Relaxed structures: Ga5AlP6

The amount of Sn in Ga5AlP6 was varied, by putting it in place of one Ga atom (site 3 of 5) in cells of 36 and 12 atoms. In each cell the atoms and the lattice relaxed.

Sn substituting for Ga (site 3 of 5) in Ga5AlP6 (P3m1), 6.67% Sn, relaxed in PBE (VASP):
{"group": "P31m", "cell": {"a": 6.786, "c": 19.175}, "sites": [["Al", "3c", 0, 0.6672, 0.1647], ["Ga", "1a", 0, 0, 0.0001], ["Ga", "2b", "1/3", "2/3", 0.0002], ["Ga", "2b", "1/3", "2/3", 0.5017], ["Ga", "3c", 0, 0.3331, 0.835], ["Ga", "3c", 0, 0.3353, 0.3291], ["Ga", "3c", 0, 0.6615, 0.6697], ["P", "1a", 0, 0, 0.1248], ["P", "1a", 0, 0, 0.633], ["P", "2b", "1/3", "2/3", 0.1252], ["P", "2b", "1/3", "2/3", 0.626], ["P", "3c", 0, 0.3332, 0.9592], ["P", "3c", 0, 0.3524, 0.4547], ["P", "3c", 0, 0.6659, 0.7935], ["P", "3c", 0, 0.668, 0.2895], ["Sn", "1a", 0, 0, 0.5001]]}

Sn substituting for Ga (site 3 of 5) in Ga5AlP6 (P3m1), 20% Sn, spin-polarized, relaxed in PBE (VASP):
12
Lattice="3.3919 -1.9583 0 0 3.9166 0 0 0 20.0264" pbc="T T T"
Ga 0 0 0.014
P 0 0 2.416
Al 2.261 0 3.184
P 2.261 0 5.579
Ga 1.131 1.958 6.352
P 1.131 1.958 8.75
Sn 0 0 10.026
P 0 0 12.927
Ga 2.261 0 13.696
P 2.261 0 16.085
Ga 1.131 1.958 16.864
P 1.131 1.958 19.258
